Relaxed structures: Cu2ZnSnSe4

Biaxial strain was applied to Cu2ZnSnSe4 in the (100) plane. Positive strain is tensile. The atoms and the rest of the lattice relaxed, so that the only stress is the imposed one.

Cu2ZnSnSe4 (I-4), +1% biaxial strain in the (100) plane, relaxed in PBEsol (GPAW):
{"group": "C2", "cell": {"a": 8.001, "b": 11.439, "c": 5.592, "beta": 134.33}, "sites": [["Cu", "2a", 0, 0, 0], ["Cu", "2b", 0, 0.2495, 0.5], ["Se", "4c", 0.2314, 0.1305, 0.4703], ["Se", "4c", 0.2402, 0.8696, 0.0107], ["Sn", "2a", 0, 0.5, 0], ["Zn", "2b", 0, 0.7505, 0.5]]}

Cu2ZnSnSe4 (I-4), +2% biaxial strain in the (100) plane, relaxed in PBEsol (GPAW):
{"group": "C2", "cell": {"a": 7.99, "b": 11.552, "c": 5.518, "beta": 133.67}, "sites": [["Cu", "2a", 0, 0.0001, 0], ["Cu", "2b", 0, 0.249, 0.5], ["Se", "4c", 0.2321, 0.1303, 0.4704], ["Se", "4c", 0.2408, 0.8697, 0.0123], ["Sn", "2a", 0, 0.4999, 0], ["Zn", "2b", 0, 0.751, 0.5]]}

Cu2ZnSnSe4 (I-4), +3% biaxial strain in the (100) plane, relaxed in PBEsol (GPAW):
{"group": "C2", "cell": {"a": 7.979, "b": 11.665, "c": 5.444, "beta": 132.99}, "sites": [["Cu", "2a", 0, 0.0001, 0], ["Cu", "2b", 0, 0.2485, 0.5], ["Se", "4c", 0.2328, 0.1302, 0.4705], ["Se", "4c", 0.2414, 0.8699, 0.014], ["Sn", "2a", 0, 0.4999, 0], ["Zn", "2b", 0, 0.7514, 0.5]]}

Cu2ZnSnSe4 (I-4), +3% biaxial strain in the (100) plane, other dimensions held, relaxed in PBEsol (GPAW):
{"group": "C2", "cell": {"a": 8.134, "b": 11.665, "c": 5.666, "beta": 134.15}, "sites": [["Cu", "2a", 0, 0.9999, 0], ["Cu", "2b", 0, 0.7506, 0.5], ["Se", "4c", 0.2325, 0.87, 0.9926], ["Se", "4c", 0.2413, 0.13, 0.4715], ["Sn", "2a", 0, 0.5001, 0], ["Zn", "2b", 0, 0.2494, 0.5]]}
